Relaxed structures: Ti2Sn

In Ti2Sn, every Ti atom was replaced by Zr, Hf or Ta. Each began in the structure of Ti2Sn, and the atoms and the lattice relaxed within its symmetry.

Ti2Sn (P63/mmc), relaxed in LDA (VASP):
{"group": "P6_3/mmc", "cell": {"a": 4.658, "c": 5.513}, "sites": [["Sn", "2d", "1/3", "2/3", 0.75], ["Ti", "2a", 0, 0, 0], ["Ti", "2c", "1/3", "2/3", 0.25]]}

Zr2Sn (P63/mmc), relaxed in HSE06 (our DFT code):
{"group": "P6_3/mmc", "cell": {"a": 5.038, "c": 5.97}, "sites": [["Sn", "2d", "1/3", "2/3", 0.75], ["Zr", "2a", 0, 0, 0], ["Zr", "2c", "1/3", "2/3", 0.25]]}

Hf2Sn (P63/mmc), relaxed in PBEsol (our DFT code):
{"group": "P6_3/mmc", "cell": {"a": 4.958, "c": 5.871}, "sites": [["Hf", "2a", 0, 0, 0], ["Hf", "2c", "1/3", "2/3", 0.25], ["Sn", "2d", "1/3", "2/3", 0.75]]}

Hf2Sn (P63/mmc), relaxed in LDA (VASP):
{"group": "P6_3/mmc", "cell": {"a": 4.922, "c": 5.813}, "sites": [["Hf", "2a", 0, 0, 0], ["Hf", "2c", "1/3", "2/3", 0.25], ["Sn", "2d", "1/3", "2/3", 0.75]]}

Hf2Sn (P63/mmc), relaxed in HSE06 (our DFT code):
{"group": "P6_3/mmc", "cell": {"a": 5.0, "c": 5.934}, "sites": [["Hf", "2a", 0, 0, 0], ["Hf", "2c", "1/3", "2/3", 0.25], ["Sn", "2d", "1/3", "2/3", 0.75]]}

Ta2Sn (P63/mmc), unstable to distortion according to a learned potential, relaxed in r2SCAN (our DFT code):
{"group": "P6_3/mmc", "cell": {"a": 4.813, "c": 5.64}, "sites": [["Sn", "2d", "1/3", "2/3", 0.75], ["Ta", "2a", 0, 0, 0], ["Ta", "2c", "1/3", "2/3", 0.25]]}

Ta2Sn (P63/mmc), unstable to distortion according to a learned potential, relaxed in HSE06 (our DFT code):
{"group": "P6_3/mmc", "cell": {"a": 4.81, "c": 5.632}, "sites": [["Sn", "2d", "1/3", "2/3", 0.75], ["Ta", "2a", 0, 0, 0], ["Ta", "2c", "1/3", "2/3", 0.25]]}

Zr2Sn (P63/mmc), held on the lattice of Ti2Sn, relaxed in r2SCAN (our DFT code):
{"group": "P6_3/mmc", "cell": {"a": 4.73, "c": 5.621}, "sites": [["Sn", "2d", "1/3", "2/3", 0.75], ["Zr", "2a", 0, 0, 0], ["Zr", "2c", "1/3", "2/3", 0.25]]}

Zr2Sn (P63/mmc), held on the lattice of Ti2Sn, relaxed in HSE06 (our DFT code):
{"group": "P6_3/mmc", "cell": {"a": 4.709, "c": 5.601}, "sites": [["Sn", "2d", "1/3", "2/3", 0.75], ["Zr", "2a", 0, 0, 0], ["Zr", "2c", "1/3", "2/3", 0.25]]}
